Relaxed structures: InPbTe2

Films of InPbTe2 with (110) faces were cut to different thicknesses. Each has the bulk's composition, and bare surfaces. Indices refer to the conventional cell of the ordered crystal (P4/mmm). On the cubic axes of the simpler crystal in which In and Pb aren't told apart, (110) is of the type {100}. The in-plane lattice was held at the bulk's, and all atoms relaxed.

The (110) surface of InPbTe2 (P4/mmm), 6.3 Å film, relaxed in PBEsol (GPAW):
8
Lattice="6.3063 0 0 0 6.3016 0 0 0 16.1528" pbc="T T F"
Te 1.577 3.151 6.323
Te 4.73 0 6.422
Pb 1.577 0 6.78
In 4.73 3.151 6.789
In 4.73 0 9.364
Pb 1.577 3.151 9.373
Te 4.73 3.151 9.731
Te 1.577 0 9.829

The (110) surface of InPbTe2 (P4/mmm), 9.5 Å film, relaxed in PBEsol (GPAW):
12
Lattice="6.3063 0 0 0 6.3016 0 0 0 19.3056" pbc="T T F"
Te 1.577 3.151 6.361
Te 4.73 0 6.524
Pb 1.577 0 6.58
In 4.73 3.151 6.672
Te 1.577 0 9.653
In 4.73 0 9.653
Pb 1.577 3.151 9.653
Te 4.73 3.151 9.653
In 4.73 3.151 12.634
Pb 1.577 0 12.726
Te 4.73 0 12.781
Te 1.577 3.151 12.945

The (110) surface of InPbTe2 (P4/mmm), 12.6 Å film, relaxed in PBEsol (GPAW):
16
Lattice="6.3063 0 0 0 6.3016 0 0 0 22.4585" pbc="T T F"
Te 1.577 3.151 6.31
Te 4.73 0 6.482
Pb 1.577 0 6.612
In 4.73 3.151 6.743
Pb 1.577 3.151 9.448
In 4.73 0 9.531
Te 1.577 0 9.662
Te 4.73 3.151 9.718
Te 4.73 0 12.74
Te 1.577 3.151 12.797
In 4.73 3.151 12.927
Pb 1.577 0 13.011
In 4.73 0 15.716
Pb 1.577 3.151 15.847
Te 4.73 3.151 15.976
Te 1.577 0 16.148
